Relaxed structures: SiSn

Biaxial strain was applied to SiSn in the (0001) plane. Positive strain is tensile. The atoms and the rest of the lattice relaxed, so that the only stress is the imposed one.

SiSn (P3m1), relaxed in r2SCAN (VASP):
{"group": "P3m1", "cell": {"a": 4.248, "c": 34.782}, "sites": [["Si", "1a", 0, 0, 0.2001], ["Si", "1a", 0, 0, 0.4002], ["Si", "1a", 0, 0, 0.6003], ["Si", "1a", 0, 0, 0.9999], ["Si", "1b", "1/3", "2/3", 0.0997], ["Si", "1b", "1/3", "2/3", 0.4999], ["Si", "1b", "1/3", "2/3", 0.7998], ["Si", "1c", "2/3", "1/3", 0.2998], ["Si", "1c", "2/3", "1/3", 0.7], ["Si", "1c", "2/3", "1/3", 0.9002], ["Sn", "1a", 0, 0, 0.0747], ["Sn", "1a", 0, 0, 0.2748], ["Sn", "1a", 0, 0, 0.4749], ["Sn", "1a", 0, 0, 0.6751], ["Sn", "1b", "1/3", "2/3", 0.175], ["Sn", "1b", "1/3", "2/3", 0.5752], ["Sn", "1b", "1/3", "2/3", 0.8751], ["Sn", "1c", "2/3", "1/3", 0.3751], ["Sn", "1c", "2/3", "1/3", 0.7748], ["Sn", "1c", "2/3", "1/3", 0.975]]}

SiSn (P3m1), -0.75% biaxial strain in the (0001) plane, relaxed in r2SCAN (VASP):
{"group": "P3m1", "cell": {"a": 4.216, "c": 34.885}, "sites": [["Si", "1a", 0, 0, 0.0001], ["Si", "1a", 0, 0, 0.2003], ["Si", "1a", 0, 0, 0.4003], ["Si", "1a", 0, 0, 0.6004], ["Si", "1b", "1/3", "2/3", 0.0999], ["Si", "1b", "1/3", "2/3", 0.5001], ["Si", "1b", "1/3", "2/3", 0.8], ["Si", "1c", "2/3", "1/3", 0.3], ["Si", "1c", "2/3", "1/3", 0.7002], ["Si", "1c", "2/3", "1/3", 0.9004], ["Sn", "1a", 0, 0, 0.0746], ["Sn", "1a", 0, 0, 0.2747], ["Sn", "1a", 0, 0, 0.4748], ["Sn", "1a", 0, 0, 0.6749], ["Sn", "1b", "1/3", "2/3", 0.1749], ["Sn", "1b", "1/3", "2/3", 0.575], ["Sn", "1b", "1/3", "2/3", 0.875], ["Sn", "1c", "2/3", "1/3", 0.375], ["Sn", "1c", "2/3", "1/3", 0.7747], ["Sn", "1c", "2/3", "1/3", 0.9749]]}

SiSn (P3m1), -0.75% biaxial strain in the (0001) plane, relaxed in PBEsol (VASP):
{"group": "P3m1", "cell": {"a": 4.204, "c": 34.76}, "sites": [["Si", "1a", 0, 0, 0.0001], ["Si", "1a", 0, 0, 0.2003], ["Si", "1a", 0, 0, 0.4003], ["Si", "1a", 0, 0, 0.6004], ["Si", "1b", "1/3", "2/3", 0.0999], ["Si", "1b", "1/3", "2/3", 0.5], ["Si", "1b", "1/3", "2/3", 0.8], ["Si", "1c", "2/3", "1/3", 0.3], ["Si", "1c", "2/3", "1/3", 0.7002], ["Si", "1c", "2/3", "1/3", 0.9003], ["Sn", "1a", 0, 0, 0.0746], ["Sn", "1a", 0, 0, 0.2747], ["Sn", "1a", 0, 0, 0.4748], ["Sn", "1a", 0, 0, 0.6749], ["Sn", "1b", "1/3", "2/3", 0.1749], ["Sn", "1b", "1/3", "2/3", 0.575], ["Sn", "1b", "1/3", "2/3", 0.875], ["Sn", "1c", "2/3", "1/3", 0.375], ["Sn", "1c", "2/3", "1/3", 0.7747], ["Sn", "1c", "2/3", "1/3", 0.9749]]}

SiSn (P3m1), -1.5% biaxial strain in the (0001) plane, relaxed in r2SCAN (VASP):
{"group": "P3m1", "cell": {"a": 4.185, "c": 34.993}, "sites": [["Si", "1a", 0, 0, 0.0003], ["Si", "1a", 0, 0, 0.2004], ["Si", "1a", 0, 0, 0.4005], ["Si", "1a", 0, 0, 0.6006], ["Si", "1b", "1/3", "2/3", 0.1001], ["Si", "1b", "1/3", "2/3", 0.5002], ["Si", "1b", "1/3", "2/3", 0.8002], ["Si", "1c", "2/3", "1/3", 0.3002], ["Si", "1c", "2/3", "1/3", 0.7003], ["Si", "1c", "2/3", "1/3", 0.9005], ["Sn", "1a", 0, 0, 0.0745], ["Sn", "1a", 0, 0, 0.2746], ["Sn", "1a", 0, 0, 0.4746], ["Sn", "1a", 0, 0, 0.6748], ["Sn", "1b", "1/3", "2/3", 0.1748], ["Sn", "1b", "1/3", "2/3", 0.5749], ["Sn", "1b", "1/3", "2/3", 0.8748], ["Sn", "1c", "2/3", "1/3", 0.3748], ["Sn", "1c", "2/3", "1/3", 0.7745], ["Sn", "1c", "2/3", "1/3", 0.9747]]}

SiSn (P3m1), -1.5% biaxial strain in the (0001) plane, relaxed in PBEsol (VASP):
{"group": "P3m1", "cell": {"a": 4.172, "c": 34.88}, "sites": [["Si", "1a", 0, 0, 0.0003], ["Si", "1a", 0, 0, 0.2004], ["Si", "1a", 0, 0, 0.4005], ["Si", "1a", 0, 0, 0.6005], ["Si", "1b", "1/3", "2/3", 0.1001], ["Si", "1b", "1/3", "2/3", 0.5002], ["Si", "1b", "1/3", "2/3", 0.8002], ["Si", "1c", "2/3", "1/3", 0.3002], ["Si", "1c", "2/3", "1/3", 0.7003], ["Si", "1c", "2/3", "1/3", 0.9005], ["Sn", "1a", 0, 0, 0.0745], ["Sn", "1a", 0, 0, 0.2745], ["Sn", "1a", 0, 0, 0.4746], ["Sn", "1a", 0, 0, 0.6747], ["Sn", "1b", "1/3", "2/3", 0.1748], ["Sn", "1b", "1/3", "2/3", 0.5748], ["Sn", "1b", "1/3", "2/3", 0.8748], ["Sn", "1c", "2/3", "1/3", 0.3748], ["Sn", "1c", "2/3", "1/3", 0.7745], ["Sn", "1c", "2/3", "1/3", 0.9747]]}

SiSn (P3m1), -2.25% biaxial strain in the (0001) plane, relaxed in r2SCAN (VASP):
{"group": "P3m1", "cell": {"a": 4.153, "c": 35.106}, "sites": [["Si", "1a", 0, 0, 0.0004], ["Si", "1a", 0, 0, 0.2006], ["Si", "1a", 0, 0, 0.4006], ["Si", "1a", 0, 0, 0.6007], ["Si", "1b", "1/3", "2/3", 0.1003], ["Si", "1b", "1/3", "2/3", 0.5004], ["Si", "1b", "1/3", "2/3", 0.8003], ["Si", "1c", "2/3", "1/3", 0.3003], ["Si", "1c", "2/3", "1/3", 0.7005], ["Si", "1c", "2/3", "1/3", 0.9007], ["Sn", "1a", 0, 0, 0.0743], ["Sn", "1a", 0, 0, 0.2744], ["Sn", "1a", 0, 0, 0.4744], ["Sn", "1a", 0, 0, 0.6746], ["Sn", "1b", "1/3", "2/3", 0.1746], ["Sn", "1b", "1/3", "2/3", 0.5747], ["Sn", "1b", "1/3", "2/3", 0.8746], ["Sn", "1c", "2/3", "1/3", 0.3746], ["Sn", "1c", "2/3", "1/3", 0.7744], ["Sn", "1c", "2/3", "1/3", 0.9745]]}

SiSn (P3m1), -2.25% biaxial strain in the (0001) plane, relaxed in PBEsol (VASP):
{"group": "P3m1", "cell": {"a": 4.14, "c": 35.005}, "sites": [["Si", "1a", 0, 0, 0.0005], ["Si", "1a", 0, 0, 0.2006], ["Si", "1a", 0, 0, 0.4006], ["Si", "1a", 0, 0, 0.6007], ["Si", "1b", "1/3", "2/3", 0.1003], ["Si", "1b", "1/3", "2/3", 0.5004], ["Si", "1b", "1/3", "2/3", 0.8003], ["Si", "1c", "2/3", "1/3", 0.3004], ["Si", "1c", "2/3", "1/3", 0.7005], ["Si", "1c", "2/3", "1/3", 0.9007], ["Sn", "1a", 0, 0, 0.0743], ["Sn", "1a", 0, 0, 0.2744], ["Sn", "1a", 0, 0, 0.4744], ["Sn", "1a", 0, 0, 0.6745], ["Sn", "1b", "1/3", "2/3", 0.1746], ["Sn", "1b", "1/3", "2/3", 0.5746], ["Sn", "1b", "1/3", "2/3", 0.8746], ["Sn", "1c", "2/3", "1/3", 0.3746], ["Sn", "1c", "2/3", "1/3", 0.7744], ["Sn", "1c", "2/3", "1/3", 0.9745]]}

SiSn (P3m1), -2.25% biaxial strain in the (0001) plane, other dimensions held, relaxed in r2SCAN (VASP):
{"group": "P3m1", "cell": {"a": 4.153, "c": 34.783}, "sites": [["Si", "1a", 0, 0, 0.0003], ["Si", "1a", 0, 0, 0.2005], ["Si", "1a", 0, 0, 0.4005], ["Si", "1a", 0, 0, 0.6006], ["Si", "1b", "1/3", "2/3", 0.1001], ["Si", "1b", "1/3", "2/3", 0.5003], ["Si", "1b", "1/3", "2/3", 0.8002], ["Si", "1c", "2/3", "1/3", 0.3002], ["Si", "1c", "2/3", "1/3", 0.7004], ["Si", "1c", "2/3", "1/3", 0.9005], ["Sn", "1a", 0, 0, 0.0744], ["Sn", "1a", 0, 0, 0.2745], ["Sn", "1a", 0, 0, 0.4746], ["Sn", "1a", 0, 0, 0.6747], ["Sn", "1b", "1/3", "2/3", 0.1747], ["Sn", "1b", "1/3", "2/3", 0.5748], ["Sn", "1b", "1/3", "2/3", 0.8748], ["Sn", "1c", "2/3", "1/3", 0.3748], ["Sn", "1c", "2/3", "1/3", 0.7745], ["Sn", "1c", "2/3", "1/3", 0.9747]]}

SiSn (P3m1), -2.25% biaxial strain in the (0001) plane, other dimensions held, relaxed in PBEsol (VASP):
{"group": "P3m1", "cell": {"a": 4.14, "c": 34.643}, "sites": [["Si", "1a", 0, 0, 0.0003], ["Si", "1a", 0, 0, 0.2005], ["Si", "1a", 0, 0, 0.4005], ["Si", "1a", 0, 0, 0.6006], ["Si", "1b", "1/3", "2/3", 0.1002], ["Si", "1b", "1/3", "2/3", 0.5002], ["Si", "1b", "1/3", "2/3", 0.8002], ["Si", "1c", "2/3", "1/3", 0.3002], ["Si", "1c", "2/3", "1/3", 0.7004], ["Si", "1c", "2/3", "1/3", 0.9005], ["Sn", "1a", 0, 0, 0.0745], ["Sn", "1a", 0, 0, 0.2745], ["Sn", "1a", 0, 0, 0.4746], ["Sn", "1a", 0, 0, 0.6747], ["Sn", "1b", "1/3", "2/3", 0.1747], ["Sn", "1b", "1/3", "2/3", 0.5748], ["Sn", "1b", "1/3", "2/3", 0.8748], ["Sn", "1c", "2/3", "1/3", 0.3748], ["Sn", "1c", "2/3", "1/3", 0.7745], ["Sn", "1c", "2/3", "1/3", 0.9747]]}
